Relaxed structures: PbSnSTe

One point defect at a time was put into PbSnSTe: Sn-on-S antisite; Te vacancy. The perfect cell has 28 atoms. Its lattice was held, and the atoms relaxed.

A neutral Sn-on-S antisite in PbSnSTe (R3m), 28-atom cell, relaxed in PBEsol (GPAW):
{"group": "R3", "cell": {"a": 11.381, "c": 20.991}, "sites": [["Pb", "3a", 0, 0, 0.4223], ["Pb", "9b", 0.0531, 0.8157, 0.0891], ["Pb", "9b", 0.1478, 0.4256, 0.4238], ["S", "9b", 0.0405, 0.8062, 0.3374], ["S", "9b", 0.1511, 0.4329, 0.6732], ["Sn", "3a", 0, 0, 0.6684], ["Sn", "3a", 0, 0, 0.9403], ["Sn", "9b", 0.0544, 0.7994, 0.6049], ["Sn", "9b", 0.14, 0.4309, 0.9406], ["Te", "3a", 0, 0, 0.1828], ["Te", "9b", 0.054, 0.8128, 0.8451], ["Te", "9b", 0.147, 0.4342, 0.1813]]}
